Relaxed structures: CdHgZn2S4

Films of CdHgZn2S4 with (11-20) faces were cut to different thicknesses. Each has the bulk's composition, and bare surfaces. The in-plane lattice was held at the bulk's, and all atoms relaxed.

CdHgZn2S4 (P3m1), relaxed in PBEsol:
{"group": "P3m1", "cell": {"a": 3.939, "c": 13.089}, "sites": [["Cd", "1a", 0, 0, 0.7536], ["Hg", "1a", 0, 0, 0.2562], ["S", "1a", 0, 0, 0.4476], ["S", "1a", 0, 0, 0.9451], ["S", "1c", "2/3", "1/3", 0.1751], ["S", "1c", "2/3", "1/3", 0.6773], ["Zn", "1c", "2/3", "1/3", 0.5005], ["Zn", "1c", "2/3", "1/3", 0.9985]]}

The (11-20) surface of CdHgZn2S4 (P3m1), 3.9 Å film, relaxed in PBEsol:
16
Lattice="13.0894 0 0 0 6.822 0 0 0 14.9694" pbc="T T F"
S 10.889 5.59 6.2
S 4.324 5.687 6.231
S 0.832 3.413 6.499
S 7.362 3.514 6.49
Zn 12.934 5.35 7.102
Zn 6.374 5.442 7.122
Hg 9.7 3.641 7.231
Cd 3.163 3.747 7.173
Hg 9.7 0.23 7.738
Cd 3.163 0.336 7.796
Zn 6.374 2.031 7.848
Zn 12.934 1.939 7.867
S 0.832 0.002 8.471
S 7.362 0.103 8.479
S 4.324 2.276 8.739
S 10.889 2.179 8.769

The (11-20) surface of CdHgZn2S4 (P3m1), 5.9 Å film, relaxed in PBEsol:
24
Lattice="13.0894 0 0 0 6.822 0 0 0 16.9389" pbc="T T F"
S 4.272 5.813 6.287
S 10.888 5.879 6.256
S 0.747 3.278 6.482
S 7.256 3.275 6.487
Hg 9.569 3.911 6.742
Cd 3.115 3.731 6.787
Zn 6.336 5.286 6.967
Zn 12.938 5.282 6.951
Hg 10.029 0.017 8.469
Zn 6.653 2.205 8.469
Zn 0.063 2.259 8.469
S 4.287 2.28 8.469
S 10.807 2.4 8.469
S 7.363 6.739 8.469
S 0.808 6.766 8.469
Cd 3.392 6.754 8.469
Zn 6.336 5.286 9.972
Zn 12.938 5.282 9.988
Cd 3.115 3.731 10.152
Hg 9.569 3.911 10.196
S 0.747 3.278 10.457
S 7.256 3.275 10.452
S 4.272 5.813 10.652
S 10.888 5.879 10.683

The (11-20) surface of CdHgZn2S4 (P3m1), 7.9 Å film, relaxed in PBEsol:
32
Lattice="13.0894 0 0 0 6.822 0 0 0 18.9083" pbc="T T F"
S 4.269 5.773 6.199
S 10.887 5.801 6.162
S 0.747 3.334 6.533
S 7.245 3.331 6.546
Cd 3.11 3.754 6.918
Hg 9.585 3.865 6.86
Zn 6.291 5.319 7.047
Zn 12.895 5.311 7.046
Hg 9.89 0.003 8.229
Cd 3.317 6.794 8.264
Zn 0.047 2.247 8.432
Zn 6.614 2.228 8.463
S 4.266 2.272 8.538
S 10.8 2.336 8.5
S 0.779 6.795 8.503
S 7.324 6.782 8.487
S 0.779 3.384 10.405
S 7.324 3.371 10.421
Zn 6.614 5.639 10.445
S 4.266 5.683 10.371
S 10.8 5.747 10.408
Zn 0.047 5.658 10.477
Cd 3.317 3.383 10.645
Hg 9.89 3.414 10.68
Zn 6.291 1.908 11.861
Zn 12.895 1.9 11.862
Cd 3.11 0.343 11.99
Hg 9.585 0.454 12.048
S 0.747 6.745 12.375
S 7.245 6.742 12.362
S 4.269 2.362 12.709
S 10.887 2.39 12.746

The (11-20) surface of CdHgZn2S4 (P3m1), 9.8 Å film, relaxed in PBEsol:
40
Lattice="13.0894 0 0 0 6.822 0 0 0 20.8777" pbc="T T F"
S 4.26 5.811 6.23
S 10.9 5.866 6.185
S 0.727 3.323 6.551
S 7.21 3.319 6.565
Hg 9.505 3.987 6.722
Cd 3.092 3.77 6.833
Zn 6.269 5.315 7.075
Zn 12.89 5.3 7.064
Hg 9.899 0.008 8.32
S 10.793 2.353 8.321
Cd 3.313 6.768 8.345
S 4.268 2.254 8.41
Zn 0.032 2.25 8.48
Zn 6.608 2.219 8.513
S 0.773 6.797 8.525
S 7.319 6.775 8.52
Cd 3.286 3.348 10.439
Hg 9.873 3.318 10.439
S 0.752 3.367 10.439
S 7.308 3.359 10.439
Zn 0.038 5.641 10.439
Zn 6.598 5.623 10.439
S 4.251 5.677 10.439
S 10.796 5.717 10.439
Zn 0.032 2.25 12.398
Zn 6.608 2.219 12.364
S 0.773 6.797 12.353
S 7.319 6.775 12.357
S 4.268 2.254 12.467
Cd 3.313 6.768 12.532
Hg 9.899 0.008 12.558
S 10.793 2.353 12.557
Zn 6.269 5.315 13.803
Zn 12.89 5.3 13.814
Cd 3.092 3.77 14.045
Hg 9.505 3.987 14.155
S 0.727 3.323 14.326
S 7.21 3.319 14.312
S 4.26 5.811 14.648
S 10.9 5.866 14.693
